Tetragonal Co2HfNi2 from first principles

This crystal was derived from Co2HfSi2 (I4/mmm) by replacing Si by Ni.

Method
GPAW relaxed the cell in PBEsol, with GPAW's PBE PAW data sets, plane waves to 650 eV, Gaussian smearing of 0.1 eV. A copy was also relaxed with the machine-learned potential PET-OMat-S.

Computing times, on virtual CPUs of a shared server
Method | k-points | One run
PBEsol (GPAW) | 10×10×10 | 2.7 min on 8 CPUs
PET-OMat-S | n/a | under 1 s on 1 CPU
One run is the wall time to compute the 5-atom cell from scratch, at fixed geometry with those k-points, plus any analysis of its bands, orbitals and charges, which differs between methods.

The cell's proportions changed by 25% as it relaxed. A machine-learned potential finds that this structure, once disturbed, distorts and gains at least 58 meV per atom. The density of states is a broadened average over interpolated bands, and can be 20% or more from the value at the Fermi level itself. Bulk Co2HfNi2 was computed with parallel spins. At its relaxed geometry under PBEsol, one antiparallel start ends about 195 meV per magnetic atom higher, and no other order was tried.

Structure
The crystal is tetragonal (I4/mmm). Its primitive cell in fractional coordinates:
a, b, c = 3.417, 3.417, 6.021 Å; α, β, γ = 106.49°, 73.51°, 90°
Ni 0.6026 0.3974 0.7949
Ni 0.3974 0.6026 0.2051
Co 0.25 0.25 0.5
Co 0.75 0.75 0.5
Hf 0 0 0

Properties
Property | Method and value
Formation energy (eV/atom) | PBEsol gives −0.101, PET-OMat-S gives −0.114
Spin moment per atom (μB) | PBEsol gives 0.61
Volume per atom (Å³) | PBEsol gives 12.88, PET-OMat-S gives 13.29
Density of states at E_F (states/eV per atom) | PBEsol gives 0.97

It has no band gap in PBEsol, and the states at the Fermi level are mainly Co d and Ni d.

Stability
At 0 K, PET-OMat-S finds it unstable against strain.